Relaxed structures: Lu3Sc3Al2N

In Lu3Sc3Al2N, every Sc atom was replaced by Y or Bi. Each began in the structure of Lu3Sc3Al2N, and the atoms and the lattice relaxed within its symmetry.

Lu3Sc3Al2N (Fmm2), relaxed in PBEsol:
{"group": "Fmm2", "cell": {"a": 8.889, "b": 9.08, "c": 8.996}, "sites": [["Al", "8b", 0.25, 0.25, 0.2498], ["Lu", "4a", 0, 0, 0.7522], ["Lu", "8c", 0, 0.2494, 0.9994], ["N", "4a", 0, 0, 0.0055], ["Sc", "4a", 0, 0, 0.2441], ["Sc", "8d", 0.2429, 0, 0.9999]]}

Lu3Sc3Al2N (Fmm2), relaxed in HISS:
{"group": "Fmm2", "cell": {"a": 9.011, "b": 9.209, "c": 9.119}, "sites": [["Al", "8b", 0.25, 0.25, 0.25], ["Lu", "4a", 0, 0, 0.7519], ["Lu", "8c", 0, 0.2492, 0.4987], ["N", "4a", 0, 0, 0.0083], ["Sc", "4a", 0, 0, 0.2435], ["Sc", "8d", 0.24, 0, 0.9993]]}

Y3Lu3Al2N (Fmm2), relaxed in r2SCAN:
{"group": "Fmm2", "cell": {"a": 9.38, "b": 9.506, "c": 9.443}, "sites": [["Al", "8b", 0.25, 0.25, 0.2497], ["Lu", "4a", 0, 0, 0.2457], ["Lu", "8d", 0.242, 0, 0.9988], ["N", "4a", 0, 0, 0.0071], ["Y", "4a", 0, 0, 0.7522], ["Y", "8c", 0, 0.2497, 0.999]]}

Y3Lu3Al2N (Fmm2), relaxed in HSE06:
{"group": "Fmm2", "cell": {"a": 9.427, "b": 9.543, "c": 9.488}, "sites": [["Al", "8b", 0.25, 0.25, 0.2497], ["Lu", "4a", 0, 0, 0.2451], ["Lu", "8d", 0.2422, 0, 0.9989], ["N", "4a", 0, 0, 0.0065], ["Y", "4a", 0, 0, 0.7532], ["Y", "8c", 0, 0.2482, 0.999]]}

Y3Lu3Al2N (Fmm2), relaxed in HISS:
{"group": "Fmm2", "cell": {"a": 9.426, "b": 9.552, "c": 9.488}, "sites": [["Al", "8b", 0.25, 0.25, 0.2499], ["Lu", "4a", 0, 0, 0.2453], ["Lu", "8d", 0.2417, 0, 0.9988], ["N", "4a", 0, 0, 0.0066], ["Y", "4a", 0, 0, 0.7529], ["Y", "8c", 0, 0.2488, 0.9989]]}

Lu3Bi3Al2N (Fmm2), held on the lattice of Lu3Sc3Al2N, relaxed in PBEsol:
{"group": "Fmm2", "cell": {"a": 8.889, "b": 9.08, "c": 8.996}, "sites": [["Al", "8b", 0.25, 0.25, 0.2535], ["Bi", "4a", 0, 0, 0.2517], ["Bi", "8d", 0.2278, 0, 0.5009], ["Lu", "4a", 0, 0, 0.75], ["Lu", "8c", 0, 0.2381, 0.0038], ["N", "4a", 0, 0, 0.9818]]}

Lu3Bi3Al2N (Fmm2), held on the lattice of Lu3Sc3Al2N, relaxed in r2SCAN:
{"group": "Fmm2", "cell": {"a": 8.974, "b": 9.164, "c": 9.08}, "sites": [["Al", "8b", 0.25, 0.25, 0.2543], ["Bi", "4a", 0, 0, 0.2535], ["Bi", "8d", 0.2271, 0, 0.4995], ["Lu", "4a", 0, 0, 0.7491], ["Lu", "8c", 0, 0.2357, 0.0057], ["N", "4a", 0, 0, 0.9785]]}

Lu3Bi3Al2N (Fmm2), held on the lattice of Lu3Sc3Al2N, relaxed in HSE06:
{"group": "Fmm2", "cell": {"a": 9.002, "b": 9.228, "c": 9.129}, "sites": [["Al", "8b", 0.25, 0.25, 0.2546], ["Bi", "4a", 0, 0, 0.2538], ["Bi", "8d", 0.2276, 0, 0.4978], ["Lu", "4a", 0, 0, 0.7492], ["Lu", "8c", 0, 0.2344, 0.0067], ["N", "4a", 0, 0, 0.9787]]}

Lu3Bi3Al2N (Fmm2), held on the lattice of Lu3Sc3Al2N, relaxed in HISS:
{"group": "Fmm2", "cell": {"a": 9.011, "b": 9.209, "c": 9.119}, "sites": [["Al", "8b", 0.25, 0.25, 0.2548], ["Bi", "4a", 0, 0, 0.2553], ["Bi", "8d", 0.2282, 0, 0.4969], ["Lu", "4a", 0, 0, 0.7486], ["Lu", "8c", 0, 0.2336, 0.0075], ["N", "4a", 0, 0, 0.9776]]}
